Ni2GeSi2 (I4/mmm)

The starting structure is that of HfNi2Si2 (I4/mmm), with Hf replaced by Ge.

Method
Structure relaxed by PBEsol in a DFT program. Relaxed separately: the machine-learned potential MACE-MPA-0.

Computing times, on virtual CPUs of a shared Intel Xeon (Granite Rapids) server
Method | k-points | One run
PBEsol | 10×10×10 | 27 s on 1 CPU
r2SCAN | 10×10×10 | 29 s on 1 CPU
MACE-MPA-0 | n/a | under 1 s on 1 CPU
One run is the wall time to compute the 5-atom cell from scratch, at fixed geometry with those k-points, plus any analysis of its bands, orbitals and charges, which differs between methods.

A machine-learned potential finds that this structure, once disturbed, distorts and gains at least 24 meV per atom. The density of states is a broadened average over interpolated bands, and can be 20% or more from the value at the Fermi level itself. The properties listed below are for a state with no moment on Ni.

Structure
The crystal is tetragonal (I4/mmm). Its primitive cell in POSCAR format:
Ni2GeSi2
1.0
0 -3.7168 0
-3.7168 0 0
1.8584 -1.8584 -4.9648
Si Ni Ge
2 2 1
Direct
0.3827 0.6173 0.2346
0.6173 0.3827 0.7654
0.75 0.75 0.5
0.25 0.25 0.5
0 0 0

Properties
Formation energy (eV/atom): PBEsol gives −0.172, MACE-MPA-0 gives −0.128
Volume per atom (Å³): PBEsol gives 13.72, MACE-MPA-0 gives 14.34
Bulk modulus (GPa): MACE-MPA-0 gives 119
Density of states at E_F (states/eV per atom): PBEsol gives 0.47

It has no band gap in PBEsol.

Stability
At 0 K, MACE-MPA-0 finds it unstable, with imaginary vibration at the zone centre (down to 71i cm⁻¹).